Relaxed structures: Fe2Co5Ge

In Fe2Co5Ge, one Ge atom in 4 was replaced by Al, Si or Sb. All runs used one cell of 32 atoms, in which the atoms and the lattice relaxed.

Fe2Co5Ge (Pbam), spin-polarized, relaxed in r2SCAN:
{"group": "Pbam", "cell": {"a": 4.869, "b": 9.568, "c": 3.909}, "sites": [["Co", "2b", 0, 0, 0.5], ["Co", "4g", 0.179, 0.3813, 0], ["Co", "4h", 0.1325, 0.7495, 0.5], ["Fe", "4g", 0.1697, 0.1279, 0], ["Ge", "2d", 0, 0.5, 0.5]]}

Fe2Co5Ge (Pbam), spin-polarized, relaxed in HSE06:
{"group": "Pbam", "cell": {"a": 4.93, "b": 9.678, "c": 4.029}, "sites": [["Co", "2b", 0, 0, 0.5], ["Co", "4g", 0.1763, 0.3771, 0], ["Co", "4h", 0.141, 0.7523, 0.5], ["Fe", "4g", 0.171, 0.124, 0], ["Ge", "2d", 0, 0.5, 0.5]]}

Al substituting for Ge in Fe2Co5Ge (Pbam), 1 in 4, spin-polarized, relaxed in r2SCAN:
{"group": "C2/m", "cell": {"a": 9.73, "b": 7.843, "c": 9.551, "beta": 91.43}, "sites": [["Al", "2d", 0, 0.5, 0.5], ["Co", "2a", 0, 0, 0], ["Co", "2b", 0, 0.5, 0], ["Co", "4i", 0.0673, 0.5, 0.2501], ["Co", "4i", 0.068, 0, 0.252], ["Co", "4i", 0.1797, 0.5, 0.7457], ["Co", "4i", 0.1835, 0, 0.7507], ["Co", "4i", 0.2495, 0, 0.4999], ["Co", "8j", 0.0927, 0.2485, 0.6203], ["Co", "8j", 0.1639, 0.2495, 0.1195], ["Fe", "8j", 0.081, 0.2493, 0.8728], ["Fe", "8j", 0.1606, 0.2518, 0.3742], ["Ge", "2c", 0, 0, 0.5], ["Ge", "4i", 0.2497, 0.5, 0.999]]}

Al substituting for Ge in Fe2Co5Ge (Pbam), 1 in 4, spin-polarized, relaxed in PBEsol (doubtful: it relaxed to a cell whose proportions differ from the given one's by over 8%):
{"group": "C2/m", "cell": {"a": 9.742, "b": 7.308, "c": 9.711, "beta": 90.0}, "sites": [["Al", "2c", 0, 0, 0.5], ["Co", "2a", 0, 0, 0], ["Co", "2b", 0, 0.5, 0], ["Co", "4i", 0.0263, 0, 0.7544], ["Co", "4i", 0.027, 0.5, 0.7533], ["Co", "4i", 0.2223, 0, 0.2548], ["Co", "4i", 0.2246, 0.5, 0.2534], ["Co", "4i", 0.2486, 0.5, 0.5006], ["Co", "8j", 0.1064, 0.2518, 0.3815], ["Co", "8j", 0.1455, 0.2503, 0.8826], ["Fe", "8j", 0.0999, 0.2502, 0.1355], ["Fe", "8j", 0.1482, 0.2482, 0.6344], ["Ge", "2d", 0, 0.5, 0.5], ["Ge", "4i", 0.2499, 0, 0.0003]]}

Si substituting for Ge in Fe2Co5Ge (Pbam), 1 in 4, spin-polarized, relaxed in r2SCAN:
{"group": "C2/m", "cell": {"a": 9.706, "b": 7.807, "c": 9.53, "beta": 90.4}, "sites": [["Co", "2a", 0, 0, 0], ["Co", "2b", 0, 0.5, 0], ["Co", "4i", 0.066, 0.5, 0.2557], ["Co", "4i", 0.0666, 0, 0.251], ["Co", "4i", 0.1828, 0, 0.7501], ["Co", "4i", 0.183, 0.5, 0.7486], ["Co", "4i", 0.2467, 0.5, 0.4993], ["Co", "8j", 0.0882, 0.2531, 0.6162], ["Co", "8j", 0.1616, 0.2502, 0.1187], ["Fe", "8j", 0.0834, 0.2505, 0.8712], ["Fe", "8j", 0.1651, 0.2506, 0.3724], ["Ge", "2c", 0, 0, 0.5], ["Ge", "4i", 0.2498, 0.5, 0.9999], ["Si", "2d", 0, 0.5, 0.5]]}

Si substituting for Ge in Fe2Co5Ge (Pbam), 1 in 4, spin-polarized, relaxed in PBEsol:
{"group": "C2/m", "cell": {"a": 9.706, "b": 7.356, "c": 9.626, "beta": 90.51}, "sites": [["Co", "2a", 0, 0, 0], ["Co", "2b", 0, 0.5, 0], ["Co", "4i", 0.0324, 0, 0.2477], ["Co", "4i", 0.0335, 0.5, 0.2519], ["Co", "4i", 0.2163, 0, 0.7475], ["Co", "4i", 0.2171, 0.5, 0.7462], ["Co", "4i", 0.2452, 0.5, 0.4981], ["Co", "8j", 0.0982, 0.2532, 0.613], ["Co", "8j", 0.1491, 0.2502, 0.1161], ["Fe", "8j", 0.0956, 0.2508, 0.8625], ["Fe", "8j", 0.155, 0.249, 0.3643], ["Ge", "2c", 0, 0, 0.5], ["Ge", "4i", 0.2499, 0, 0.0005], ["Si", "2d", 0, 0.5, 0.5]]}

Sb substituting for Ge in Fe2Co5Ge (Pbam), 1 in 4, spin-polarized, relaxed in r2SCAN:
{"group": "C2/m", "cell": {"a": 9.796, "b": 7.875, "c": 9.611, "beta": 91.17}, "sites": [["Co", "2a", 0, 0, 0], ["Co", "2b", 0, 0.5, 0], ["Co", "4i", 0.0667, 0.5, 0.7505], ["Co", "4i", 0.068, 0, 0.7563], ["Co", "4i", 0.1842, 0.5, 0.2455], ["Co", "4i", 0.1842, 0, 0.2456], ["Co", "4i", 0.2443, 0.5, 0.5008], ["Co", "8j", 0.0882, 0.2567, 0.378], ["Co", "8j", 0.159, 0.2509, 0.882], ["Fe", "8j", 0.0866, 0.2504, 0.1267], ["Fe", "8j", 0.1704, 0.2519, 0.6308], ["Ge", "2d", 0, 0.5, 0.5], ["Ge", "4i", 0.2497, 0, 0.9999], ["Sb", "2c", 0, 0, 0.5]]}

Sb substituting for Ge in Fe2Co5Ge (Pbam), 1 in 4, spin-polarized, relaxed in PBEsol (doubtful: it relaxed to a cell whose proportions differ from the given one's by over 8%):
{"group": "C2/m", "cell": {"a": 9.821, "b": 7.318, "c": 9.795, "beta": 91.0}, "sites": [["Co", "2a", 0, 0, 0], ["Co", "2b", 0, 0.5, 0], ["Co", "4i", 0.0232, 0, 0.7599], ["Co", "4i", 0.0235, 0.5, 0.7554], ["Co", "4i", 0.2264, 0, 0.2526], ["Co", "4i", 0.2285, 0.5, 0.2525], ["Co", "4i", 0.2446, 0.5, 0.5008], ["Co", "8j", 0.1109, 0.2567, 0.378], ["Co", "8j", 0.1442, 0.2506, 0.884], ["Fe", "8j", 0.1014, 0.251, 0.134], ["Fe", "8j", 0.148, 0.2534, 0.6391], ["Ge", "2d", 0, 0.5, 0.5], ["Ge", "4i", 0.2496, 0, 0.9998], ["Sb", "2c", 0, 0, 0.5]]}
